Relaxed structures: BaNb3O6

One point defect at a time was put into BaNb3O6: O vacancy; Ba interstitial. The perfect cell has 30 atoms. Its lattice was held, and the atoms relaxed.

BaNb3O6 (Cm), relaxed in PBEsol (Quantum ESPRESSO):
{"group": "Cm", "cell": {"a": 7.277, "b": 12.164, "c": 2.859, "beta": 105.18}, "sites": [["Ba", "2a", 0.4999, 0.5, 0.2908], ["Nb", "2a", 0.4629, 0, 0.0533], ["Nb", "4b", 0.2686, 0.2686, 0.5908], ["O", "4b", 0.1803, 0.3873, 0.065], ["O", "4b", 0.3288, 0.1035, 0.4974], ["O", "4b", 0.4908, 0.2838, 0.272]]}

A neutral O vacancy in BaNb3O6 (Cm), 30-atom cell, relaxed in PBEsol (Quantum ESPRESSO):
29
Lattice="6.082 3.5115 -1.9058 0 7.0229 1.9058 6.082 -3.5115 4.7645" pbc="T T T"
O 4.695 1.27 0.091
O 3.445 3.444 0.1
Ba 6.075 3.486 0.178
O 4.816 5.784 0.213
O 7.352 5.844 0.313
O 1.387 4.762 1.12
O 2.604 6.962 1.098
Nb 3.246 1.88 1.613
Nb 8.905 1.889 1.675
Nb 6.108 6.797 1.724
O 2.622 -0.072 2.051
O 7.487 8.248 2.107
Nb 9.377 5.401 2.536
Nb 2.833 5.397 2.625
Nb 6.102 -0.232 2.707
O 4.717 1.272 2.902
O 3.481 3.455 2.944
O 7.465 1.284 3.043
O 8.698 3.471 2.955
Ba 6.121 3.571 3.041
O 4.885 5.848 3.054
O 10.772 4.751 3.903
O 9.464 6.929 3.896
O 4.817 -1.218 3.993
O 7.325 -1.152 4.056
Nb 8.904 1.882 4.543
Nb 9.295 5.382 5.423
Nb 6.063 -0.287 5.561
Ba 6.058 3.483 5.895
